Relaxed structures: AuPF6

The crystal structure of AuPF6 was changed from Fm-3m to C2/c or F-43m. The composition was held, and the atoms and the lattice relaxed within each structure's symmetry.

AuPF6 (Fm-3m), unstable to distortion according to a learned potential, relaxed in PBEsol (Quantum ESPRESSO):
{"group": "Fm-3m", "cell": {"a": 8.238}, "sites": [["Au", "4a", 0, 0, 0], ["F", "24e", 0, 0, 0.3018], ["P", "4b", 0, 0, 0.5]]}

AuPF6 (Fm-3m), unstable to distortion according to a learned potential, relaxed in r2SCAN (GPAW):
{"group": "Fm-3m", "cell": {"a": 8.289}, "sites": [["Au", "4a", 0, 0, 0], ["F", "24e", 0, 0, 0.3037], ["P", "4b", 0, 0, 0.5]]}

AuPF6 (C2/c), relaxed in r2SCAN (GPAW) (doubtful: it relaxed to a cell whose proportions differ from the given one's by over 8%):
{"group": "C2/c", "cell": {"a": 9.591, "b": 4.648, "c": 9.801, "beta": 95.93}, "sites": [["Au", "4e", 0, 0.0072, 0.75], ["F", "8f", 0.1297, 0.4151, 0.0707], ["F", "8f", 0.1342, 0.0069, 0.445], ["F", "8f", 0.2108, 0.4298, 0.8609], ["P", "4c", 0.25, 0.25, 0]]}

AuPF6 (F-43m), unstable to distortion according to a learned potential, relaxed in r2SCAN (GPAW):
{"group": "F-43m", "cell": {"a": 7.717}, "sites": [["Au", "4a", 0, 0, 0], ["F", "24g", 0.0388, 0.25, 0.25], ["P", "4c", 0.25, 0.25, 0.25]]}
